Relaxed structures: V2TiMoS8

In V2TiMoS8, every Mo atom was replaced by W or Re. Each began in the structure of V2TiMoS8, and the atoms and the lattice relaxed within its symmetry.

V2TiMoS8 (Pmm2), spin-polarized, relaxed in vdW-DF2 (VASP):
{"group": "Pmm2", "cell": {"a": 3.318, "b": 12.529, "c": 5.782}, "sites": [["Mo", "1c", 0.5, 0, 0.1642], ["S", "2g", 0, 0.1221, 0.3381], ["S", "2g", 0, 0.3803, 0.6741], ["S", "2h", 0.5, 0.1205, 0.8268], ["S", "2h", 0.5, 0.3777, 0.1619], ["Ti", "1b", 0, 0.5, 0.3285], ["V", "1a", 0, 0, 0.6697], ["V", "1d", 0.5, 0.5, 0.8358]]}

V2TiWS8 (Pmm2), spin-polarized, relaxed in vdW-DF2 (VASP):
{"group": "Pmm2", "cell": {"a": 3.316, "b": 12.576, "c": 5.775}, "sites": [["S", "2g", 0, 0.1215, 0.3381], ["S", "2g", 0, 0.3807, 0.6727], ["S", "2h", 0.5, 0.1213, 0.8293], ["S", "2h", 0.5, 0.378, 0.1608], ["Ti", "1b", 0, 0.5, 0.3269], ["V", "1a", 0, 0, 0.6749], ["V", "1d", 0.5, 0.5, 0.8348], ["W", "1c", 0.5, 0, 0.1618]]}

V2TiReS8 (Pmm2), spin-polarized, relaxed in vdW-DF2 (VASP):
{"group": "Pmm2", "cell": {"a": 3.292, "b": 12.574, "c": 5.731}, "sites": [["Re", "1c", 0.5, 0, 0.1627], ["S", "2g", 0, 0.1215, 0.3351], ["S", "2g", 0, 0.3804, 0.6753], ["S", "2h", 0.5, 0.1207, 0.8278], ["S", "2h", 0.5, 0.3774, 0.1643], ["Ti", "1b", 0, 0.5, 0.3297], ["V", "1a", 0, 0, 0.6648], ["V", "1d", 0.5, 0.5, 0.838]]}
